Relaxed structures: Ge4SeS3

In Ge4SeS3, every Ge atom was replaced by Cd, Sn or Pb. Each began in the structure of Ge4SeS3, and the atoms and the lattice relaxed within its symmetry.

Cd4SeS3 (P4/mmm), relaxed in rev-vdW-DF2 (VASP):
{"group": "P4/mmm", "cell": {"a": 3.91, "c": 11.048}, "sites": [["Cd", "1c", 0.5, 0.5, 0], ["Cd", "1d", 0.5, 0.5, 0.5], ["Cd", "2g", 0, 0, 0.2569], ["S", "1b", 0, 0, 0.5], ["S", "2h", 0.5, 0.5, 0.2534], ["Se", "1a", 0, 0, 0]]}

Sn4SeS3 (Pm), relaxed in rev-vdW-DF2 (VASP):
{"group": "Pm", "cell": {"a": 4.38, "b": 4.063, "c": 11.364, "beta": 90.06}, "sites": [["S", "1a", 0.5196, 0, 0.8543], ["S", "1b", 0.0218, 0.5, 0.651], ["S", "1b", 0.4721, 0.5, 0.1455], ["Se", "1a", 0.9711, 0, 0.3553], ["Sn", "1a", 0.6207, 0, 0.6235], ["Sn", "1a", 0.8678, 0, 0.1127], ["Sn", "1b", 0.1193, 0.5, 0.8801], ["Sn", "1b", 0.4076, 0.5, 0.3776]]}

Pb4SeS3 (P4/mmm), relaxed in rev-vdW-DF2 (VASP):
{"group": "P4/mmm", "cell": {"a": 4.251, "c": 12.055}, "sites": [["Pb", "1c", 0.5, 0.5, 0], ["Pb", "1d", 0.5, 0.5, 0.5], ["Pb", "2g", 0, 0, 0.2547], ["S", "1b", 0, 0, 0.5], ["S", "2h", 0.5, 0.5, 0.2516], ["Se", "1a", 0, 0, 0]]}
